Relaxed structures: MoPt2

In MoPt2, a fraction x of the Mo atoms was replaced by W. Every composition used one cell of 12 atoms with 4 of these sites, and the atoms and the lattice relaxed.

MoPt2 (Cmmm), relaxed in r2SCAN (VASP):
{"group": "Cmmm", "cell": {"a": 4.464, "b": 7.726, "c": 2.675}, "sites": [["Mo", "2a", 0, 0, 0], ["Pt", "4j", 0, 0.3333, 0.5]]}

MoPt2 (Cmmm), relaxed in PBEsol (GPAW):
{"group": "Cmmm", "cell": {"a": 4.433, "b": 7.675, "c": 2.662}, "sites": [["Mo", "2a", 0, 0, 0], ["Pt", "4j", 0, 0.3333, 0.5]]}

Mo3WPt8 (Immm), relaxed in PBEsol (GPAW):
{"group": "Immm", "cell": {"a": 4.433, "b": 7.678, "c": 10.652}, "sites": [["Mo", "2c", 0, 0, 0.5], ["Mo", "4i", 0, 0, 0.2507], ["Pt", "8l", 0, 0.3333, 0.125], ["Pt", "8l", 0, 0.3335, 0.375], ["W", "2a", 0, 0, 0]]}

MoWPt4 (P6/mmm), relaxed in r2SCAN (VASP):
{"group": "P6/mmm", "cell": {"a": 4.462, "c": 5.353}, "sites": [["Mo", "1b", 0, 0, 0.5], ["Pt", "4h", "1/3", "2/3", 0.2498], ["W", "1a", 0, 0, 0]]}

MoWPt4 (started in P6/mmm), relaxed in PBEsol (GPAW):
{"group": "Cmmm", "cell": {"a": 4.433, "b": 7.68, "c": 5.329}, "sites": [["Mo", "2d", 0, 0, 0.5], ["Pt", "8n", 0, 0.3334, 0.25], ["W", "2a", 0, 0, 0]]}

MoW3Pt8 (Immm), relaxed in PBEsol (GPAW):
{"group": "Immm", "cell": {"a": 4.434, "b": 7.682, "c": 10.664}, "sites": [["Mo", "2a", 0, 0, 0], ["Pt", "8l", 0, 0.3333, 0.375], ["Pt", "8l", 0, 0.3334, 0.125], ["W", "2c", 0, 0, 0.5], ["W", "4i", 0, 0, 0.2492]]}

WPt2 (P6/mmm), relaxed in r2SCAN (VASP):
{"group": "P6/mmm", "cell": {"a": 4.463, "c": 2.678}, "sites": [["Pt", "2d", "1/3", "2/3", 0.5], ["W", "1a", 0, 0, 0]]}

WPt2 (P6/mmm), relaxed in PBEsol (GPAW):
{"group": "P6/mmm", "cell": {"a": 4.436, "c": 2.668}, "sites": [["Pt", "2d", "1/3", "2/3", 0.5], ["W", "1a", 0, 0, 0]]}
